Relaxed structures: HfZrO4

Biaxial strain was applied to HfZrO4 in the (001) plane. Positive strain is tensile. Indices refer to the conventional cell of the ordered crystal (Pmmn). On the tetragonal axes of the simpler crystal in which Zr and Hf aren't told apart, (001) is of the type {001}. The atoms and the rest of the lattice relaxed, so that the only stress is the imposed one.

HfZrO4 (Pmmn), -1.6% biaxial strain in the (001) plane, relaxed in LDA (VASP):
{"group": "Pmmn", "origin": 2, "cell": {"a": 3.488, "b": 3.488, "c": 10.268}, "sites": [["Hf", "2a", 0.25, 0.25, 0.1241], ["O", "2b", 0.25, 0.75, 0.0207], ["O", "2b", 0.25, 0.75, 0.2685], ["O", "2b", 0.25, 0.75, 0.5203], ["O", "2b", 0.25, 0.75, 0.7726], ["Zr", "2a", 0.25, 0.25, 0.6259]]}

HfZrO4 (Pmmn), -0.8% biaxial strain in the (001) plane, relaxed in LDA (VASP):
{"group": "Pmmn", "origin": 2, "cell": {"a": 3.516, "b": 3.516, "c": 10.227}, "sites": [["Hf", "2a", 0.25, 0.25, 0.1241], ["O", "2b", 0.25, 0.75, 0.0211], ["O", "2b", 0.25, 0.75, 0.2689], ["O", "2b", 0.25, 0.75, 0.5207], ["O", "2b", 0.25, 0.75, 0.773], ["Zr", "2a", 0.25, 0.25, 0.6259]]}

HfZrO4 (Pmmn), +0.8% biaxial strain in the (001) plane, relaxed in LDA (VASP):
{"group": "Pmmn", "origin": 2, "cell": {"a": 3.573, "b": 3.573, "c": 10.156}, "sites": [["Hf", "2a", 0.25, 0.25, 0.1242], ["O", "2b", 0.25, 0.75, 0.0222], ["O", "2b", 0.25, 0.75, 0.27], ["O", "2b", 0.25, 0.75, 0.5218], ["O", "2b", 0.25, 0.75, 0.7739], ["Zr", "2a", 0.25, 0.25, 0.6258]]}

HfZrO4 (Pmmn), +1.6% biaxial strain in the (001) plane, relaxed in LDA (VASP):
{"group": "Pmmn", "origin": 2, "cell": {"a": 3.601, "b": 3.601, "c": 10.126}, "sites": [["Hf", "2a", 0.25, 0.25, 0.1242], ["O", "2b", 0.25, 0.75, 0.0229], ["O", "2b", 0.25, 0.75, 0.2707], ["O", "2b", 0.25, 0.75, 0.5225], ["O", "2b", 0.25, 0.75, 0.7746], ["Zr", "2a", 0.25, 0.25, 0.6258]]}

HfZrO4 (Pmmn), +1.6% biaxial strain in the (001) plane, other dimensions held, relaxed in LDA (VASP):
{"group": "Pmmn", "origin": 2, "cell": {"a": 3.601, "b": 3.601, "c": 10.189}, "sites": [["Hf", "2a", 0.25, 0.25, 0.1242], ["O", "2b", 0.25, 0.75, 0.0238], ["O", "2b", 0.25, 0.75, 0.2717], ["O", "2b", 0.25, 0.75, 0.5234], ["O", "2b", 0.25, 0.75, 0.7756], ["Zr", "2a", 0.25, 0.25, 0.6258]]}
